Crystal record: Bi2AlRuO6 (R3)

This crystal was built from BiFeO3 (R3c) by replacing Fe by Ru, then making a 1 + 1 superlattice of Ru and Al (0001) planes.

We optimised the atoms and lattice with plane-wave PBE in VASP, keeping the symmetry. For comparison we relaxed it with the machine-learned potential MACE-MPA-0 and r2SCAN (VASP).

Computing times, on virtual CPUs of a shared server
Method | k-points | Work | Runs | Total CPU time
PBE (VASP) | 4×4×4 to 7×7×7 | 4 cells of 10 to 20 atoms, relaxed | 42 | 8 h
r2SCAN (VASP) | 4×4×4 to 7×7×7 | 4 cells of 10 to 20 atoms, relaxed | 25 | 5.3 h
HSE06 (VASP) | 4×4×4 | 3 cells of 10 atoms, fixed geometry | 3 | 5.9 h
MACE-MPA-0 | n/a | 4 cells of 10 to 20 atoms, relaxed, some with phonons and elastic constants | 100 | 2.2 min
This crystal was computed as one of a series. A total includes any relaxation, mostly from another method's geometry, and further runs for band edges, spin states, other properties or references, whose cells and meshes can differ.

Bulk Bi2AlRuO6 (1 + 1 superlattice) was computed with parallel spins. At its relaxed geometry under PBE, one antiparallel start ends about 35 meV per magnetic atom higher, and no other order was tried.

{"space_group": "R3 (No. 146, hexagonal axes)", "abc_angstrom": [5.605, 5.605, 13.259], "angles": [90, 90, 120], "sites": [["O", "9b", 0.3027, 0.2273, 0.1242], ["O", "9b", 0.0922, 0.3283, 0.291], ["Al", "3a", 0, 0, 0.2184], ["Ru", "3a", 0, 0, 0.7163], ["Bi", "3a", 0, 0, 0.487], ["Bi", "3a", 0, 0, 0.9866]]}

Method | Formation energy (eV/atom) | Spin moment per atom (μB) | Volume per atom (Å³) | Bulk modulus (GPa)
PBE | −1.464 | 0.10 | 12.02 | n/a
MACE-MPA-0 | −1.608 | n/a | 12.22 | 107
r2SCAN | −1.676 | 0.10 | 11.73 | n/a

It has no band gap in PBE, and the states at the Fermi level are mainly Ru d.

At 0 K, MACE-MPA-0 finds no imaginary vibration in a supercell of 80 atoms.